Relaxed structures: Au3InSnBi

In Au3InSnBi, every Au atom was replaced by Pd or Ag. Each began in the structure of Au3InSnBi, and the atoms and the lattice relaxed within its symmetry.

Au3InSnBi (R3), relaxed in OFR2 (VASP):
{"group": "R3", "cell": {"a": 6.512, "c": 11.176}, "sites": [["Au", "9b", 0.0776, 0.6696, 0.8349], ["Bi", "3a", 0, 0, 0.6613], ["In", "3a", 0, 0, 0.377], ["Sn", "3a", 0, 0, 0.9568]]}

Pd3InSnBi (R3), relaxed in OFR2 (VASP):
{"group": "R3", "cell": {"a": 6.274, "c": 10.718}, "sites": [["Bi", "3a", 0, 0, 0.6616], ["In", "3a", 0, 0, 0.3661], ["Pd", "9b", 0.0677, 0.6746, 0.834], ["Sn", "3a", 0, 0, 0.9702]]}

Pd3InSnBi (R3), relaxed in HSE06 (our DFT code):
{"group": "R3", "cell": {"a": 6.28, "c": 10.833}, "sites": [["Bi", "3a", 0, 0, 0.66], ["In", "3a", 0, 0, 0.3624], ["Pd", "9b", 0.0627, 0.6783, 0.834], ["Sn", "3a", 0, 0, 0.9755]]}

Ag3InSnBi (R3), relaxed in OFR2 (VASP):
{"group": "R3", "cell": {"a": 5.824, "c": 13.488}, "sites": [["Ag", "9b", 0.1305, 0.7959, 0.8345], ["Bi", "3a", 0, 0, 0.6266], ["In", "3a", 0, 0, 0.369], ["Sn", "3a", 0, 0, 0.0011]]}

Ag3InSnBi (R3), relaxed in HSE06 (our DFT code):
{"group": "R3", "cell": {"a": 5.839, "c": 13.906}, "sites": [["Ag", "9b", 0.157, 0.8227, 0.8337], ["Bi", "3a", 0, 0, 0.6249], ["In", "3a", 0, 0, 0.3739], ["Sn", "3a", 0, 0, 0.0002]]}

Pd3InSnBi (R3), held on the lattice of Au3InSnBi, relaxed in r2SCAN (our DFT code):
{"group": "R3", "cell": {"a": 6.582, "c": 11.203}, "sites": [["Bi", "3a", 0, 0, 0.6548], ["In", "3a", 0, 0, 0.3643], ["Pd", "9b", 0.071, 0.6751, 0.8363], ["Sn", "3a", 0, 0, 0.9719]]}

Pd3InSnBi (R3), held on the lattice of Au3InSnBi, relaxed in PBEsol (our DFT code):
{"group": "R3", "cell": {"a": 6.488, "c": 11.216}, "sites": [["Bi", "3a", 0, 0, 0.661], ["In", "3a", 0, 0, 0.3655], ["Pd", "9b", 0.0718, 0.6748, 0.8344], ["Sn", "3a", 0, 0, 0.9701]]}

Pd3InSnBi (R3), held on the lattice of Au3InSnBi, relaxed in OFR2 (VASP):
{"group": "R3", "cell": {"a": 6.511, "c": 11.177}, "sites": [["Bi", "3a", 0, 0, 0.6582], ["In", "3a", 0, 0, 0.3655], ["Pd", "9b", 0.0718, 0.6748, 0.8353], ["Sn", "3a", 0, 0, 0.9704]]}

Pd3InSnBi (R3), held on the lattice of Au3InSnBi, relaxed in HSE06 (our DFT code):
{"group": "R3", "cell": {"a": 6.605, "c": 11.152}, "sites": [["Bi", "3a", 0, 0, 0.6591], ["In", "3a", 0, 0, 0.3613], ["Pd", "9b", 0.0661, 0.6785, 0.8346], ["Sn", "3a", 0, 0, 0.9759]]}
